Relaxed structures: Fe2Pd6Ag

Films of Fe2Pd6Ag were cut with (001) or (100) faces. Each has the bulk's composition, and bare surfaces. Indices refer to the conventional cell of the ordered crystal (C2/m). The in-plane lattice was held at the bulk's, and all atoms relaxed.

Fe2Pd6Ag (C2/m), spin-polarized, relaxed in PBEsol:
{"group": "C2/m", "cell": {"a": 8.637, "b": 3.895, "c": 8.119, "beta": 110.08}, "sites": [["Ag", "2a", 0, 0, 0], ["Fe", "4i", 0.1577, 0.5, 0.5605], ["Pd", "4i", 0.0186, 0, 0.3481], ["Pd", "4i", 0.1613, 0.5, 0.8822], ["Pd", "4i", 0.1829, 0.5, 0.2419]]}

The (001) surface of Fe2Pd6Ag (C2/m), 7.6 Å film, spin-polarized, relaxed in r2SCAN:
9
Lattice="4.8185 -0.0068 0 -1.6346 3.6235 0 0 0 19.7013" pbc="T T F"
Fe 3.735 1.685 6.726
Pd 1.421 2.821 7.133
Pd 0.639 0.288 7.919
Pd 3.003 1.355 8.999
Ag 0.6 2.451 9.851
Pd 3.015 3.54 10.703
Pd 2.195 0.99 11.783
Pd -0.221 2.081 12.569
Fe 2.283 3.21 12.976

The (001) surface of Fe2Pd6Ag (C2/m), 7.6 Å film, spin-polarized, relaxed in PBEsol:
9
Lattice="4.7373 0.0005 0 -1.6017 3.5506 0 0 0 19.7013" pbc="T T F"
Fe 3.695 1.667 6.695
Pd 1.389 2.763 7.137
Pd 0.615 0.277 7.941
Pd 2.956 1.334 8.986
Ag 0.593 2.404 9.851
Pd 2.967 3.475 10.716
Pd 2.173 0.98 11.76
Pd -0.203 2.045 12.564
Fe 2.229 3.142 13.006

The (100) surface of Fe2Pd6Ag (C2/m), 8.1 Å film, spin-polarized, relaxed in r2SCAN:
18
Lattice="8.1722 0 0 0 3.9751 0 0 0 20.0234" pbc="T T F"
Pd 2.918 0 6.582
Pd 8.07 0 6.689
Fe 5.523 0 6.91
Ag 1.447 1.988 7.86
Pd 4.222 1.988 7.852
Pd 6.84 1.988 8.084
Pd 2.911 0 9.315
Fe 5.528 0 9.296
Pd 0.035 0 9.436
Pd 4.444 1.988 10.587
Pd 1.568 1.988 10.709
Fe 7.123 1.988 10.727
Pd 5.81 0 11.939
Pd 0.256 0 12.172
Ag 3.031 0 12.163
Fe 7.127 1.988 13.113
Pd 4.581 1.988 13.335
Pd 1.561 1.988 13.442

The (100) surface of Fe2Pd6Ag (C2/m), 8.1 Å film, spin-polarized, relaxed in PBEsol:
18
Lattice="8.1186 0 0 0 3.8952 0 0 0 20.0234" pbc="T T F"
Pd 2.965 0 6.614
Pd 8.097 0 6.678
Fe 5.558 0 6.945
Ag 1.488 1.948 7.866
Pd 4.247 1.948 7.913
Pd 6.844 1.948 8.06
Pd 2.905 0 9.332
Fe 5.53 0 9.324
Pd 0.074 0 9.407
Pd 4.375 1.948 10.617
Pd 1.544 1.948 10.691
Fe 7.037 1.948 10.7
Pd 5.724 0 11.963
Pd 0.202 0 12.111
Ag 2.961 0 12.157
Fe 7.01 1.948 13.079
Pd 4.471 1.948 13.345
Pd 1.484 1.948 13.41
